Crystal record: Sr2Pb2Bi3Cl3 (Cm)

This crystal was modelled from Sr2Sn2As3Cl3 (Cm; itself made from Bi2Se3 by substitution) by replacing Sn by Pb, then replacing As by Bi.

VASP relaxed the cell in PBE, with PBE PAW potentials (Cl, Sr_sv, Pb_d, Bi_d), a 450 eV cutoff, Gaussian smearing of 0.02 eV. A copy was also relaxed with the machine-learned potential PET-MAD-S 1.6.

Computing times, on virtual CPUs of a shared server
Method | k-points | One run
PBE (VASP) | 6×3×6 | 6.1 min on 2 CPUs
HSE06 (VASP) | 3×2×3 | 9.5 min on 8 CPUs
PET-MAD-S 1.6 | n/a | under 1 s on 1 CPU
One run is the wall time to compute the 10-atom cell from scratch, at fixed geometry with those k-points, plus any analysis of its bands, orbitals and charges, which differs between methods.

The crystal is monoclinic (Cm). Its primitive cell in fractional coordinates:
a, b, c = 4.906, 10.223, 8.309 Å; α, β, γ = 117.14°, 107.17°, 90°
Cl 0.9798 0.0113 0.9596
Cl 0.3208 0.9906 0.6417
Cl 0.6492 0.9813 0.2985
Bi 0.2005 0.5226 0.401
Bi 0.4897 0.4778 0.9794
Bi 0.8507 0.5095 0.7014
Sr 0.8552 0.1569 0.7104
Sr 0.4414 0.8392 0.8828
Pb 0.6201 0.2959 0.2403
Pb 0.0925 0.715 0.1849

At 0 K, PET-MAD-S 1.6 finds no imaginary vibration in a supercell of 40 atoms.

Property | PBE | PET-MAD-S 1.6
Formation energy (eV/atom) | −1.072 | −1.233
Volume per atom (Å³) | 34.98 | 34.10
Bulk modulus (GPa) | n/a | 27

It has no band gap in PBE. Local-orbital LDA in the program SIESTA disagrees on the volume per atom, giving 31.33 Å³. mBJ in the program VASP has no result, as it failed a test of convergence.